Crystal record: Hf2ZnAl (P4/mmm)

This crystal was modelled from Zr2ZnAl (Pmmm) by replacing Zr by Hf, then relaxing it anew from a structure of space group P4/mmm.

How was it computed?
Structure relaxed by r2SCAN in our DFT code. Also run on that structure: the hybrid HISS+SOC (our DFT code). Relaxed separately: PBEsol (our DFT code) and the machine-learned potential MACE-MPA-0.

Computing times, on virtual CPUs of a shared AMD EPYC server
Method | k-points | One run
r2SCAN (our DFT code) | 13×13×5 | 28 s on 1 CPU
r2SCAN (GPAW) | 13×13×5 | not given
PBEsol (our DFT code) | 13×13×5 | 18 s on 1 CPU
r2SCAN+SOC (our DFT code) | 13×13×5 | 55 s on 1 CPU
HSE06 (our DFT code) | 11×11×4 | 33 s on 4 CPUs
HISS+SOC (our DFT code) | 11×11×4 | 76 s on 12 CPUs
MACE-MPA-0 | n/a | under 1 s on 1 CPU
One run is the wall time to compute the 4-atom cell from scratch, at fixed geometry with those k-points, plus any analysis of its bands, orbitals and charges, which differs between methods.

HISS+SOC tends to make a metal's bands too wide and its moments too large, so a GGA is often nearer to measurement. HISS is a doubly range-separated hybrid on PBE, with exact exchange only at middle range. The density of states is a broadened average over interpolated bands, and can be 20% or more from the value at the Fermi level itself.

Where are the atoms?
The crystal is tetragonal (P4/mmm). Its primitive cell in JSON:
{"lattice_angstrom": [[3.0081, 0.0, 0.0], [0.0, 3.0081, 0.0], [0.0, 0.0, 8.0058]], "species": ["Al", "Zn", "Hf", "Hf"], "fractional": [[0.5, 0.5, 0.5], [0.5, 0.5, 0.0], [0.0, 0.0, 0.2453], [0.0, 0.0, 0.7547]]}

What does the calculation predict?
Property | r2SCAN | PBEsol | HISS+SOC | MACE-MPA-0
Formation energy (eV/atom) | −0.288 | −0.277 | n/a | −0.266
Volume per atom (Å³) | 18.11 | 17.75 | n/a | 18.38
Bulk modulus (GPa) | n/a | 118 | n/a | 107
Density of states at E_F (states/eV per atom) | 0.75 | 0.78 | 0.69 | n/a
Shear modulus (GPa) | n/a | 54 | n/a | 55
Debye temperature from elasticity (K) | n/a | 288 | n/a | 294
Highest phonon at Γ (cm⁻¹) | n/a | 289 | n/a | 258

It has no band gap in r2SCAN, and the states at the Fermi level are mainly Hf d. It has none in HSE06 or HISS+SOC either.

What is known of its stability?
At 0 K, PBEsol finds no imaginary vibration at the zone centre. In r2SCAN another structure, of space group Amm2, lies 52 meV/atom lower.